Relaxed structures: RbPdF6

Films of RbPdF6 with (11-20) faces were cut to different thicknesses. Each has the bulk's composition, and bare surfaces. Indices refer to the conventional cell of the ordered crystal (R-3m). The in-plane lattice was held at the bulk's, and all atoms relaxed.

RbPdF6 (R-3m), relaxed in r2SCAN:
{"group": "R-3m", "cell": {"a": 7.65, "c": 7.485}, "sites": [["F", "18h", 0.1041, 0.5521, 0.3144], ["Pd", "3b", 0, 0, 0.5], ["Rb", "3a", 0, 0, 0]]}

RbPdF6 (R-3m), relaxed in PBEsol:
{"group": "R-3m", "cell": {"a": 7.703, "c": 7.541}, "sites": [["F", "18h", 0.1059, 0.5529, 0.3135], ["Pd", "3b", 0, 0, 0.5], ["Rb", "3a", 0, 0, 0]]}

RbPdF6 (R-3m), relaxed in r2SCAN+rVV10:
{"group": "R-3m", "cell": {"a": 7.557, "c": 7.355}, "sites": [["F", "18h", 0.1016, 0.5508, 0.3169], ["Pd", "3b", 0, 0, 0.5], ["Rb", "3a", 0, 0, 0]]}

The (11-20) surface of RbPdF6 (R-3m), 3.9 Å film, relaxed in r2SCAN:
8
Lattice="5.0729 -0.0013 0 -1.3898 6.5176 0 0 0 15.6282" pbc="T T F"
F 3.72 0.638 6.51
F -0.037 5.879 6.51
Pd 2.536 -0.001 7.814
F 1.707 1.703 7.814
Rb -0.695 3.259 7.814
F 1.976 4.814 7.814
F 3.72 0.638 9.118
F -0.037 5.879 9.118

The (11-20) surface of RbPdF6 (R-3m), 3.9 Å film, relaxed in PBEsol:
8
Lattice="5.1088 0 0 -1.3979 6.5653 0 0 0 15.6282" pbc="T T F"
F 3.714 0.683 6.509
F -0.004 5.883 6.509
Pd 2.554 0 7.814
F 1.673 1.675 7.814
Rb -0.699 3.283 7.814
F 2.038 4.89 7.814
F 3.714 0.683 9.119
F -0.004 5.883 9.119

The (11-20) surface of RbPdF6 (R-3m), 3.9 Å film, relaxed in r2SCAN+rVV10:
8
Lattice="5.0043 -0.0132 0 -1.3863 6.4142 0 0 0 15.6282" pbc="T T F"
F 3.695 0.611 6.51
F -0.077 5.79 6.51
Pd 2.502 -0.007 7.814
F 1.698 1.705 7.814
Rb -0.693 3.207 7.814
F 1.92 4.696 7.814
F 3.695 0.611 9.118
F -0.077 5.79 9.118

The (11-20) surface of RbPdF6 (R-3m), 7.7 Å film, relaxed in r2SCAN:
16
Lattice="5.0729 -0.0013 0 -1.3898 6.5176 0 0 0 19.4799" pbc="T T F"
F 3.733 0.608 6.506
F -0.05 5.909 6.506
Pd 2.536 -0.001 7.806
F 1.741 1.709 7.802
F 1.942 4.808 7.802
Rb -0.695 3.259 7.883
F 3.737 0.603 9.126
F -0.054 5.913 9.126
F 0.641 2.654 10.354
F 3.042 3.862 10.354
Rb 0 0 11.596
F 2.637 1.549 11.678
Pd 1.842 3.258 11.674
F 1.046 4.967 11.678
F 0.645 2.65 12.974
F 3.038 3.866 12.974

The (11-20) surface of RbPdF6 (R-3m), 7.7 Å film, relaxed in PBEsol:
16
Lattice="5.1088 0 0 -1.3979 6.5653 0 0 0 19.4799" pbc="T T F"
F 3.742 0.63 6.463
F -0.031 5.935 6.463
Pd 2.554 0 7.76
F 1.737 1.698 7.759
F 1.974 4.867 7.759
Rb -0.699 3.283 7.929
F 3.745 0.622 9.083
F -0.034 5.943 9.083
F 0.665 2.661 10.397
F 3.046 3.905 10.397
Rb 0 0 11.55
F 2.673 1.584 11.721
Pd 1.855 3.283 11.72
F 1.038 4.981 11.721
F 0.668 2.653 13.017
F 3.043 3.913 13.017

The (11-20) surface of RbPdF6 (R-3m), 7.7 Å film, relaxed in r2SCAN+rVV10:
16
Lattice="5.0043 -0.0132 0 -1.3863 6.4142 0 0 0 19.4799" pbc="T T F"
F 3.704 0.589 6.541
F -0.086 5.812 6.541
Pd 2.502 -0.007 7.841
F 1.721 1.707 7.837
F 1.897 4.694 7.837
Rb -0.693 3.207 7.869
F 3.706 0.587 9.159
F -0.088 5.814 9.159
F 0.605 2.607 10.321
F 3.013 3.794 10.321
Rb 0 0 11.611
F 2.591 1.487 11.643
Pd 1.809 3.2 11.639
F 1.027 4.914 11.643
F 0.608 2.605 12.939
F 3.01 3.796 12.939

The (11-20) surface of RbPdF6 (R-3m), 11.6 Å film, relaxed in r2SCAN:
24
Lattice="5.0729 -0.0013 0 -1.3898 6.5176 0 0 0 23.3315" pbc="T T F"
F 3.734 0.605 6.525
F -0.051 5.911 6.525
Pd 2.536 -0.001 7.826
F 1.744 1.71 7.82
F 1.939 4.806 7.82
Rb -0.695 3.259 7.888
F 3.737 0.6 9.145
F -0.054 5.916 9.145
F 0.636 2.666 10.351
F 3.047 3.851 10.351
Rb 0 0 11.666
F 2.623 1.549 11.666
Pd 1.842 3.258 11.666
F 1.06 4.967 11.666
F 0.636 2.666 12.981
F 3.047 3.851 12.981
F 3.737 0.6 14.187
F -0.054 5.916 14.187
Rb -0.695 3.259 15.444
Pd 2.536 -0.001 15.505
F 1.744 1.71 15.512
F 1.939 4.806 15.512
F 3.734 0.605 16.806
F -0.051 5.911 16.806

The (11-20) surface of RbPdF6 (R-3m), 11.6 Å film, relaxed in PBEsol:
24
Lattice="5.1088 0 0 -1.3979 6.5653 0 0 0 23.3315" pbc="T T F"
F 3.747 0.616 6.468
F -0.036 5.949 6.468
Pd 2.554 0 7.768
F 1.755 1.707 7.762
F 1.956 4.858 7.762
Rb -0.699 3.283 7.907
F 3.751 0.608 9.088
F -0.04 5.958 9.088
F 0.659 2.667 10.352
F 3.052 3.898 10.352
Rb 0 0 11.666
F 2.663 1.586 11.666
Pd 1.855 3.283 11.666
F 1.048 4.979 11.666
F 0.659 2.667 12.98
F 3.052 3.898 12.98
F 3.751 0.608 14.243
F -0.04 5.958 14.243
Rb -0.699 3.283 15.425
Pd 2.554 0 15.564
F 1.755 1.707 15.569
F 1.956 4.858 15.569
F 3.747 0.616 16.863
F -0.036 5.949 16.863

The (11-20) surface of RbPdF6 (R-3m), 11.6 Å film, relaxed in r2SCAN+rVV10:
24
Lattice="5.0043 -0.0132 0 -1.3863 6.4142 0 0 0 23.3315" pbc="T T F"
F 3.702 0.592 6.576
F -0.084 5.809 6.576
Pd 2.502 -0.007 7.877
F 1.717 1.705 7.872
Rb -0.693 3.207 7.902
F 1.901 4.696 7.872
F 3.704 0.59 9.194
F -0.086 5.811 9.194
F 0.601 2.618 10.352
F 3.017 3.783 10.352
Rb 0 0 11.666
F 2.579 1.488 11.666
Pd 1.809 3.2 11.666
F 1.039 4.913 11.666
F 0.601 2.618 12.98
F 3.017 3.783 12.98
F 3.704 0.59 14.138
F -0.086 5.811 14.138
Rb -0.693 3.207 15.43
Pd 2.502 -0.007 15.454
F 1.717 1.705 15.46
F 1.901 4.696 15.46
F 3.702 0.592 16.756
F -0.084 5.809 16.756
